Relaxed structures: SnSi3Ge4

One point defect at a time was put into strained SnSi3Ge4: Ge vacancy (next to 4 Si); Si-on-Sn antisite. The perfect cell has 32 atoms. Its lattice was held, and the atoms relaxed.

A neutral Ge vacancy (next to 4 Si) in SnSi3Ge4 (Amm2), under -2% of biaxial strain in the (001) plane, 32-atom cell, relaxed in PBE (GPAW):
{"group": "Imm2", "cell": {"a": 7.976, "b": 15.917, "c": 11.703}, "sites": [["Ge", "2a", 0, 0, 0.3619], ["Ge", "2b", 0, 0.5, 0.3428], ["Ge", "2b", 0, 0.5, 0.8791], ["Ge", "4d", 0, 0.239, 0.8786], ["Ge", "4d", 0, 0.2522, 0.3595], ["Ge", "8e", 0.2318, 0.1236, 0.1295], ["Ge", "8e", 0.2342, 0.3791, 0.1336], ["Si", "4c", 0.2159, 0, 0.7607], ["Si", "4c", 0.2466, 0.5, 0.7516], ["Si", "4d", 0, 0.0996, 0.9944], ["Si", "4d", 0, 0.3712, 0.0003], ["Si", "8e", 0.2472, 0.2482, 0.7476], ["Sn", "4d", 0, 0.1271, 0.5031], ["Sn", "4d", 0, 0.381, 0.5003]]}

A neutral Si-on-Sn antisite in SnSi3Ge4 (Amm2), under -2% of biaxial strain in the (001) plane, 32-atom cell, relaxed in PBE (GPAW):
{"group": "Imm2", "cell": {"a": 7.976, "b": 15.917, "c": 11.703}, "sites": [["Ge", "4c", 0.2386, 0, 0.1315], ["Ge", "4c", 0.2469, 0, 0.6215], ["Ge", "4d", 0, 0.1179, 0.3733], ["Ge", "4d", 0, 0.125, 0.876], ["Ge", "4d", 0, 0.3751, 0.8763], ["Ge", "4d", 0, 0.3762, 0.3561], ["Ge", "8e", 0.2379, 0.248, 0.1321], ["Si", "2a", 0, 0, 0.0016], ["Si", "2a", 0, 0, 0.4995], ["Si", "2b", 0, 0.5, 0.0003], ["Si", "4d", 0, 0.2499, 0.0018], ["Si", "8e", 0.246, 0.1241, 0.746], ["Si", "8e", 0.2467, 0.1235, 0.2539], ["Sn", "2b", 0, 0.5, 0.4989], ["Sn", "4d", 0, 0.2518, 0.4992]]}
